Relaxed structures: VS2

In VS2, one S atom in 18 was replaced by C or Sn. All runs used one cell of 27 atoms, in which the atoms and the lattice relaxed.

C substituting for S in VS2 (P-3m1), 1 in 18, spin-polarized, relaxed in r2SCAN+D3(BJ):
{"group": "R3m", "cell": {"a": 9.667, "c": 17.15}, "sites": [["C", "3a", 0, 0, 0.9396], ["S", "3a", 0, 0, 0.3074], ["S", "3a", 0, 0, 0.6429], ["S", "9b", 0.2203, 0.4406, 0.4714], ["S", "9b", 0.221, 0.4419, 0.8061], ["S", "9b", 0.2211, 0.1105, 0.4752], ["S", "18c", 0.0024, 0.3297, 0.9727], ["V", "9b", 0.1018, 0.2036, 0.8903], ["V", "9b", 0.1091, 0.2183, 0.2221], ["V", "9b", 0.1103, 0.5551, 0.2263]]}

C substituting for S in VS2 (P-3m1), 1 in 18, spin-polarized, relaxed in rVV10:
{"group": "R3m", "cell": {"a": 9.718, "c": 17.359}, "sites": [["C", "3a", 0, 0, 0.9407], ["S", "3a", 0, 0, 0.3084], ["S", "3a", 0, 0, 0.6423], ["S", "9b", 0.2204, 0.4407, 0.4702], ["S", "9b", 0.2217, 0.1108, 0.4744], ["S", "9b", 0.2217, 0.4433, 0.8062], ["S", "18c", 0.0019, 0.33, 0.9734], ["V", "9b", 0.1018, 0.2037, 0.8906], ["V", "9b", 0.1094, 0.2188, 0.2227], ["V", "9b", 0.1095, 0.5547, 0.2254]]}

Sn substituting for S in VS2 (P-3m1), 1 in 18, spin-polarized, relaxed in r2SCAN+D3(BJ):
{"group": "R3m", "cell": {"a": 10.009, "c": 16.962}, "sites": [["S", "3a", 0, 0, 0.2955], ["S", "3a", 0, 0, 0.6437], ["S", "9b", 0.2067, 0.1034, 0.1361], ["S", "9b", 0.2201, 0.1101, 0.8142], ["S", "9b", 0.2206, 0.1103, 0.4696], ["S", "18c", 0.0077, 0.3398, 0.636], ["Sn", "3a", 0, 0, 0.0158], ["V", "9b", 0.0812, 0.5406, 0.5422], ["V", "9b", 0.092, 0.546, 0.894], ["V", "9b", 0.1016, 0.2033, 0.5537]]}

Sn substituting for S in VS2 (P-3m1), 1 in 18, spin-polarized, relaxed in rVV10:
{"group": "R3m", "cell": {"a": 9.808, "c": 17.589}, "sites": [["S", "3a", 0, 0, 0.3034], ["S", "3a", 0, 0, 0.642], ["S", "9b", 0.2083, 0.1041, 0.1358], ["S", "9b", 0.2179, 0.109, 0.8117], ["S", "9b", 0.2219, 0.4439, 0.1373], ["S", "18c", 0.0042, 0.3374, 0.6371], ["Sn", "3a", 0, 0, 0.0043], ["V", "9b", 0.0786, 0.5393, 0.5469], ["V", "9b", 0.1032, 0.2064, 0.5537], ["V", "9b", 0.1078, 0.5539, 0.8904]]}
